Relaxed structures: HfSn3S5Se3

In HfSn3S5Se3, one Sn atom in 9 (site 2 of 3) was replaced by Al, Pb or Bi. All runs used one cell of 36 atoms, in which the atoms and the lattice relaxed.

HfSn3S5Se3 (Pm), relaxed in r2SCAN+rVV10:
{"group": "Pm", "cell": {"a": 8.827, "b": 3.714, "c": 8.925, "beta": 93.23}, "sites": [["Hf", "1b", 0.2651, 0.5, 0.7688], ["S", "1a", 0.4579, 0, 0.7876], ["S", "1a", 0.5463, 0, 0.2086], ["S", "1b", 0.2037, 0.5, 0.039], ["S", "1b", 0.6985, 0.5, 0.5328], ["S", "1b", 0.7946, 0.5, 0.9651], ["Se", "1a", 0.0445, 0, 0.7065], ["Se", "1a", 0.9629, 0, 0.2954], ["Se", "1b", 0.2845, 0.5, 0.4604], ["Sn", "1a", 0.4984, 0, 0.4925], ["Sn", "1a", 0.9974, 0, 0.9961], ["Sn", "1b", 0.7462, 0.5, 0.2471]]}

HfSn3S5Se3 (Pm), relaxed in HSE06+D3(BJ):
{"group": "Pm", "cell": {"a": 8.606, "b": 3.672, "c": 8.715, "beta": 94.93}, "sites": [["Hf", "1b", 0.2657, 0.5, 0.7687], ["S", "1a", 0.4649, 0, 0.793], ["S", "1a", 0.5409, 0, 0.2049], ["S", "1b", 0.2079, 0.5, 0.0446], ["S", "1b", 0.7028, 0.5, 0.5363], ["S", "1b", 0.791, 0.5, 0.9603], ["Se", "1a", 0.0391, 0, 0.7016], ["Se", "1a", 0.9658, 0, 0.2992], ["Se", "1b", 0.2805, 0.5, 0.4558], ["Sn", "1a", 0.4992, 0, 0.4938], ["Sn", "1a", 0.9977, 0, 0.9963], ["Sn", "1b", 0.7446, 0.5, 0.2456]]}

Al substituting for Sn (site 2 of 3) in HfSn3S5Se3 (Pm), 1 in 9, relaxed in r2SCAN+D3(BJ):
36
Lattice="0.3318 0 -8.8264 -8.9296 0 0.1355 0 10.9617 0" pbc="T T T"
Sn 0.313 7.341 -8.759
Sn 0.313 10.928 -8.759
Sn -8.577 3.654 -8.671
Se -2.315 3.654 -8.438
Se -2.325 7.388 -8.383
Se -2.325 10.882 -8.383
S -8.332 1.833 -6.879
S -8.332 5.475 -6.879
S -8.452 9.135 -6.83
Sn -1.928 1.786 -6.538
Sn -1.928 5.522 -6.538
Al -1.924 9.135 -6.495
S -4.513 1.825 -6.093
S -4.513 5.482 -6.093
S -4.397 9.135 -6.131
S -1.674 3.654 -4.781
S -1.648 7.38 -4.83
S -1.648 10.89 -4.83
Sn -4.144 7.334 -4.38
Sn -4.144 10.935 -4.38
Sn -4.207 3.654 -4.347
S -6.901 3.654 -3.967
S -6.88 7.31 -3.973
S -6.88 10.959 -3.973
Se -4.052 1.81 -2.433
Se -4.052 5.498 -2.433
Se -4.057 9.135 -2.419
Hf -6.815 1.815 -2.284
Hf -6.815 5.493 -2.284
Hf -6.82 9.135 -2.293
S -0.293 1.818 -1.784
S -0.293 5.49 -1.784
S -0.301 9.135 -1.799
Se -6.287 3.654 -0.312
Se -6.324 7.318 -0.295
Se -6.324 10.952 -0.295

Al substituting for Sn (site 2 of 3) in HfSn3S5Se3 (Pm), 1 in 9, relaxed in rVV10:
36
Lattice="0.5492 0 -8.7852 -8.9445 0 0.3542 0 11.2466 0" pbc="T T T"
Sn -8.344 3.749 -8.41
Se -2.152 3.749 -8.423
Sn -8.393 7.531 -8.353
Sn -8.393 11.213 -8.353
Se -2.169 7.593 -8.341
Se -2.169 11.152 -8.341
S -8.144 1.881 -6.579
S -8.144 5.616 -6.579
Sn -1.782 1.84 -6.472
Sn -1.782 5.657 -6.472
S -8.29 9.372 -6.521
Al -1.772 9.372 -6.403
S -4.423 1.873 -5.99
S -4.423 5.625 -5.99
S -4.279 9.372 -6.032
S -1.517 3.749 -4.678
S -1.486 7.579 -4.742
S -1.486 11.166 -4.742
Sn -4.091 3.749 -4.207
Sn -4.018 7.519 -4.244
Sn -4.018 11.225 -4.244
S -6.872 3.749 -3.786
S -6.844 7.503 -3.79
S -6.844 11.241 -3.79
Se -3.969 1.855 -2.254
Se -3.969 5.643 -2.254
Se -3.97 9.372 -2.245
Hf -6.793 1.865 -2.12
Hf -6.793 5.633 -2.12
Hf -6.789 9.372 -2.122
S -0.264 1.862 -1.83
S -0.264 5.636 -1.83
S -0.269 9.372 -1.843
Se -6.236 3.749 -0.119
Se -6.278 7.506 -0.093
Se -6.278 11.238 -0.093

Al substituting for Sn (site 2 of 3) in HfSn3S5Se3 (Pm), 1 in 9, relaxed in r2SCAN+rVV10:
36
Lattice="0.3277 0 -8.8358 -8.9369 0 0.1312 0 10.966 0" pbc="T T T"
Sn 0.309 7.344 -8.77
Sn 0.309 10.933 -8.77
Sn -8.588 3.655 -8.685
Se -2.322 3.655 -8.449
Se -2.332 7.39 -8.393
Se -2.332 10.887 -8.393
S -8.342 1.834 -6.892
S -8.342 5.477 -6.892
S -8.461 9.138 -6.843
Sn -1.934 1.787 -6.546
Sn -1.934 5.524 -6.546
Al -1.928 9.138 -6.503
S -4.52 1.826 -6.102
S -4.52 5.484 -6.102
S -4.405 9.138 -6.139
S -1.678 3.655 -4.787
S -1.651 7.382 -4.835
S -1.651 10.895 -4.835
Sn -4.212 3.655 -4.353
Sn -4.15 7.337 -4.386
Sn -4.15 10.94 -4.386
S -6.909 3.655 -3.974
S -6.888 7.313 -3.98
S -6.888 10.964 -3.98
Se -4.058 1.811 -2.437
Se -4.058 5.5 -2.437
Se -4.062 9.138 -2.423
Hf -6.821 1.816 -2.29
Hf -6.821 5.495 -2.29
Hf -6.826 9.138 -2.298
S -0.294 1.819 -1.787
S -0.294 5.492 -1.787
S -0.302 9.138 -1.803
Se -6.293 3.655 -0.317
Se -6.329 7.32 -0.299
Se -6.329 10.957 -0.299

Al substituting for Sn (site 2 of 3) in HfSn3S5Se3 (Pm), 1 in 9, relaxed in HSE06+D3(BJ):
36
Lattice="0.4643 0 -8.5776 -8.7155 0 0.2737 0 10.8689 0" pbc="T T T"
Sn 0.441 7.278 -8.519
Sn 0.441 10.837 -8.519
Sn -8.236 3.623 -8.294
Se -2.163 3.623 -8.196
Se -2.174 7.325 -8.139
Se -2.174 10.789 -8.139
S -7.987 1.819 -6.52
S -7.987 5.427 -6.52
S -8.107 9.057 -6.469
Sn -1.777 1.773 -6.315
Sn -1.777 5.473 -6.315
Al -1.78 9.057 -6.28
S -4.343 1.813 -5.88
S -4.343 5.433 -5.88
S -4.234 9.057 -5.92
S -1.524 3.623 -4.577
S -1.5 7.319 -4.627
S -1.5 10.796 -4.627
Sn -3.983 7.271 -4.186
Sn -3.983 10.844 -4.186
Sn -4.041 3.623 -4.149
S -6.703 3.623 -3.796
S -6.677 7.248 -3.804
S -6.677 10.866 -3.804
Se -3.866 1.793 -2.253
Se -3.866 5.453 -2.253
Se -3.871 9.057 -2.24
Hf -6.606 1.801 -2.104
Hf -6.606 5.445 -2.104
Hf -6.61 9.057 -2.111
S -0.303 1.799 -1.773
S -0.303 5.447 -1.773
S -0.309 9.057 -1.787
Se -6.09 3.623 -0.15
Se -6.125 7.255 -0.131
Se -6.125 10.86 -0.131

Pb substituting for Sn (site 2 of 3) in HfSn3S5Se3 (Pm), 1 in 9, relaxed in r2SCAN+D3(BJ):
36
Lattice="0.3762 0 -8.8236 -8.9264 0 0.1812 0 11.1712 0" pbc="T T T"
Sn -8.492 0.007 -8.624
Sn -8.507 3.724 -8.604
Sn -8.492 7.44 -8.624
Se -2.259 0.06 -8.494
Se -2.259 7.387 -8.494
Se -2.268 3.724 -8.438
S -8.224 9.309 -6.87
S -8.311 1.86 -6.827
S -8.311 5.587 -6.827
Pb -1.922 9.309 -6.552
Sn -1.926 1.87 -6.535
Sn -1.926 5.578 -6.535
S -4.502 1.862 -6.075
S -4.502 5.585 -6.075
S -4.582 9.309 -6.034
S -1.663 3.724 -4.782
S -1.675 0.065 -4.734
S -1.675 7.383 -4.734
Sn -4.23 0.005 -4.307
Sn -4.217 3.724 -4.324
Sn -4.23 7.443 -4.307
S -6.877 0.003 -3.888
S -6.859 3.724 -3.897
S -6.877 7.444 -3.888
Se -4.01 1.871 -2.434
Se -4.01 5.576 -2.434
Se -4.004 9.309 -2.428
Hf -6.766 1.866 -2.201
Hf -6.766 5.581 -2.201
Hf -6.761 9.309 -2.201
S -0.265 1.873 -1.784
S -0.265 5.574 -1.784
S -0.262 9.309 -1.788
Se -6.272 0.005 -0.273
Se -6.29 3.724 -0.261
Se -6.272 7.442 -0.273

Pb substituting for Sn (site 2 of 3) in HfSn3S5Se3 (Pm), 1 in 9, relaxed in rVV10:
36
Lattice="0.5712 0 -8.8283 -8.9576 0 0.3772 0 11.4187 0" pbc="T T T"
Se -2.109 0.075 -8.514
Se -2.109 7.538 -8.514
Sn -8.286 0.007 -8.409
Sn -8.303 3.806 -8.386
Se -2.116 3.806 -8.436
Sn -8.286 7.606 -8.409
S -8.135 1.9 -6.576
S -8.135 5.713 -6.576
S -8.047 9.516 -6.622
Sn -1.779 1.909 -6.485
Sn -1.779 5.703 -6.485
Pb -1.79 9.516 -6.524
S -4.425 1.902 -6.012
S -4.425 5.71 -6.012
S -4.52 9.516 -5.968
S -1.517 3.806 -4.698
S -1.53 0.067 -4.649
S -1.53 7.546 -4.649
Sn -4.126 0.004 -4.21
Sn -4.115 3.806 -4.231
Sn -4.126 7.609 -4.21
S -6.881 0.004 -3.758
S -6.857 3.806 -3.766
S -6.881 7.608 -3.758
Se -3.968 1.913 -2.287
Se -3.968 5.699 -2.287
Se -3.963 9.516 -2.279
Hf -6.793 1.907 -2.09
Hf -6.793 5.706 -2.09
Hf -6.791 9.516 -2.094
S -0.246 1.918 -1.821
S -0.246 5.695 -1.821
S -0.245 9.516 -1.825
Se -6.231 0.005 -0.121
Se -6.251 3.806 -0.105
Se -6.231 7.608 -0.121

Pb substituting for Sn (site 2 of 3) in HfSn3S5Se3 (Pm), 1 in 9, relaxed in r2SCAN+rVV10:
36
Lattice="0.3733 0 -8.8269 -8.933 0 0.178 0 11.1747 0" pbc="T T T"
Sn -8.502 0.007 -8.631
Sn -8.518 3.725 -8.612
Sn -8.502 7.443 -8.631
Se -2.265 0.06 -8.499
Se -2.265 7.39 -8.499
Se -2.275 3.725 -8.443
S -8.233 9.312 -6.875
S -8.319 1.861 -6.833
S -8.319 5.589 -6.833
Pb -1.926 9.312 -6.556
Sn -1.93 1.87 -6.538
Sn -1.93 5.58 -6.538
S -4.508 1.863 -6.08
S -4.508 5.587 -6.08
S -4.588 9.312 -6.039
S -1.665 3.725 -4.783
S -1.677 0.065 -4.735
S -1.677 7.385 -4.735
Sn -4.235 0.005 -4.309
Sn -4.221 3.725 -4.327
Sn -4.235 7.445 -4.309
S -6.884 0.004 -3.893
S -6.865 3.725 -3.902
S -6.884 7.446 -3.893
Se -4.014 1.872 -2.434
Se -4.014 5.578 -2.434
Se -4.008 9.312 -2.429
Hf -6.77 1.867 -2.203
Hf -6.77 5.583 -2.203
Hf -6.766 9.312 -2.203
S -0.266 1.874 -1.787
S -0.266 5.576 -1.787
S -0.263 9.312 -1.79
Se -6.276 0.005 -0.275
Se -6.295 3.725 -0.262
Se -6.276 7.445 -0.275

Pb substituting for Sn (site 2 of 3) in HfSn3S5Se3 (Pm), 1 in 9, relaxed in HSE06+D3(BJ):
36
Lattice="0.4892 0 -8.5994 -8.7252 0 0.2994 0 11.0425 0" pbc="T T T"
Sn -8.185 0.007 -8.288
Se -2.125 0.054 -8.261
Sn -8.199 3.681 -8.267
Se -2.125 7.308 -8.261
Sn -8.185 7.355 -8.288
Se -2.133 3.681 -8.212
S -7.99 1.838 -6.508
S -7.99 5.524 -6.508
S -7.909 9.202 -6.549
Sn -1.78 1.848 -6.326
Sn -1.78 5.514 -6.326
Pb -1.773 9.202 -6.34
S -4.342 1.84 -5.891
S -4.342 5.521 -5.891
S -4.415 9.202 -5.854
S -1.528 3.681 -4.588
S -1.539 0.058 -4.545
S -1.539 7.304 -4.545
Sn -4.07 3.681 -4.158
Sn -4.084 0.004 -4.142
Sn -4.084 7.358 -4.142
S -6.708 0.003 -3.752
S -6.689 3.681 -3.76
S -6.708 7.359 -3.752
Se -3.847 1.849 -2.279
Se -3.847 5.513 -2.279
Se -3.842 9.202 -2.274
Hf -6.578 1.844 -2.054
Hf -6.578 5.517 -2.054
Hf -6.573 9.202 -2.054
S -0.281 1.851 -1.771
S -0.281 5.51 -1.771
S -0.278 9.202 -1.775
Se -6.087 0.005 -0.133
Se -6.104 3.681 -0.121
Se -6.087 7.357 -0.133

Bi substituting for Sn (site 2 of 3) in HfSn3S5Se3 (Pm), 1 in 9, spin-polarized, relaxed in r2SCAN+D3(BJ):
36
Lattice="0.3922 0 -8.8359 -8.9073 0 0.1998 0 11.188 0" pbc="T T T"
Sn -8.449 0.013 -8.621
Sn -8.471 3.729 -8.59
Sn -8.449 7.445 -8.621
Se -2.238 0.089 -8.522
Se -2.238 7.37 -8.522
Se -2.253 3.729 -8.44
S -8.14 9.323 -6.874
S -8.273 1.861 -6.817
S -8.273 5.598 -6.817
Sn -1.91 1.876 -6.538
Sn -1.91 5.583 -6.538
Bi -1.894 9.323 -6.543
S -4.49 1.864 -6.077
S -4.49 5.594 -6.077
S -4.591 9.323 -6.027
S -1.646 3.729 -4.788
S -1.661 0.121 -4.699
S -1.661 7.337 -4.699
Sn -4.221 0.013 -4.302
Sn -4.202 3.729 -4.329
Sn -4.221 7.446 -4.302
S -6.866 0.005 -3.88
S -6.843 3.729 -3.89
S -6.866 7.454 -3.88
Se -4 1.883 -2.429
Se -4 5.575 -2.429
Se -3.987 9.323 -2.431
Hf -6.752 1.872 -2.193
Hf -6.752 5.587 -2.193
Hf -6.744 9.323 -2.195
S -0.265 1.885 -1.782
S -0.265 5.574 -1.782
S -0.259 9.323 -1.786
Se -6.247 0.007 -0.271
Se -6.274 3.729 -0.251
Se -6.247 7.452 -0.271

Bi substituting for Sn (site 2 of 3) in HfSn3S5Se3 (Pm), 1 in 9, spin-polarized, relaxed in rVV10:
36
Lattice="0.5856 0 -8.8685 -8.9552 0 0.3934 0 11.4068 0" pbc="T T T"
Se -2.088 0.083 -8.564
Se -2.088 7.521 -8.564
Se -2.105 3.802 -8.464
Sn -8.271 0.012 -8.44
Sn -8.283 3.802 -8.392
Sn -8.271 7.592 -8.44
S -7.966 9.506 -6.668
S -8.118 1.891 -6.591
S -8.118 5.714 -6.591
Sn -1.771 1.905 -6.517
Sn -1.771 5.7 -6.517
Bi -1.736 9.506 -6.506
S -4.43 1.891 -6.037
S -4.43 5.714 -6.037
S -4.519 9.506 -5.966
S -1.517 3.802 -4.735
S -1.519 0.15 -4.613
S -1.519 7.455 -4.613
Sn -4.115 3.802 -4.273
Sn -4.105 0.012 -4.223
Sn -4.105 7.592 -4.223
S -6.889 0.005 -3.761
S -6.867 3.802 -3.774
S -6.889 7.6 -3.761
Se -3.982 1.932 -2.293
Se -3.982 5.673 -2.293
Se -3.961 9.506 -2.28
Hf -6.799 1.907 -2.101
Hf -6.799 5.698 -2.101
Hf -6.784 9.506 -2.109
S -0.245 1.935 -1.817
S -0.245 5.669 -1.817
S -0.234 9.506 -1.835
Se -6.221 0.01 -0.124
Se -6.244 3.802 -0.1
Se -6.221 7.595 -0.124

Bi substituting for Sn (site 2 of 3) in HfSn3S5Se3 (Pm), 1 in 9, spin-polarized, relaxed in r2SCAN+rVV10:
36
Lattice="0.3905 0 -8.8416 -8.9123 0 0.198 0 11.1936 0" pbc="T T T"
Sn -8.456 0.013 -8.629
Sn -8.478 3.731 -8.598
Sn -8.456 7.449 -8.629
Se -2.242 0.089 -8.529
Se -2.242 7.374 -8.529
Se -2.258 3.731 -8.447
S -8.145 9.328 -6.88
S -8.279 1.862 -6.823
S -8.279 5.601 -6.823
Sn -1.913 1.876 -6.543
Sn -1.913 5.586 -6.543
Bi -1.896 9.328 -6.548
S -4.496 1.865 -6.082
S -4.496 5.597 -6.082
S -4.596 9.328 -6.033
S -1.647 3.731 -4.792
S -1.662 0.122 -4.702
S -1.662 7.341 -4.702
Sn -4.223 0.013 -4.305
Sn -4.205 3.731 -4.333
Sn -4.223 7.45 -4.305
S -6.871 0.005 -3.883
S -6.849 3.731 -3.893
S -6.871 7.457 -3.883
Se -4.002 1.885 -2.43
Se -4.002 5.578 -2.43
Se -3.989 9.328 -2.432
Hf -6.755 1.873 -2.195
Hf -6.755 5.59 -2.195
Hf -6.747 9.328 -2.197
S -0.265 1.886 -1.785
S -0.265 5.576 -1.785
S -0.26 9.328 -1.788
Se -6.249 0.007 -0.272
Se -6.276 3.731 -0.252
Se -6.249 7.455 -0.272
